Hexagonal HfZrNi2Al2 from first principles

The starting structure is that of ZrNiAl (P-62m), with half of the Zr replaced by Hf in one ordered arrangement.

PBEsol: plane-wave DFT (GPAW), gave the structure
PET-OMat-S: machine-learned potential, relaxed for itself

Computing times, on virtual CPUs of a shared server
Method | k-points | One run
PBEsol (GPAW) | 5×5×5 | 3.6 min on 8 CPUs
revTPSS (VASP) | 5×5×5 | not given
PET-OMat-S | n/a | under 1 s on 1 CPU
One run is the wall time to compute the 18-atom cell from scratch, at fixed geometry with those k-points, plus any analysis of its bands, orbitals and charges, which differs between methods.

The density of states is a broadened average over interpolated bands, and can be 20% or more from the value at the Fermi level itself. The properties listed below are for a state with no moment on Ni.

Method | Formation energy (eV/atom) | Volume per atom (Å³) | Bulk modulus (GPa) | Density of states within 0.4 eV of E_F (states/eV per atom)
PBEsol | −0.665 | 15.44 | n/a | 0.52
PET-OMat-S | −0.649 | 15.82 | 133 | n/a

It has no band gap in PBEsol, and the states at the Fermi level are mainly Ni d and Zr d.

At 0 K, PET-OMat-S finds it unstable, with imaginary vibration at the zone centre (down to 26i cm⁻¹).

{"space_group": "P-62m (No. 189)", "abc_angstrom": [6.831, 6.831, 6.876], "angles": [90, 90, 120], "sites": [["Al", "6i", 0, 0.2509, 0.2513], ["Ni", "1a", 0, 0, 0], ["Ni", "4h", 0.3333, 0.6667, 0.2579], ["Ni", "1b", 0, 0, 0.5], ["Zr", "3f", 0, 0.5906, 0], ["Hf", "3g", 0, 0.5929, 0.5]]}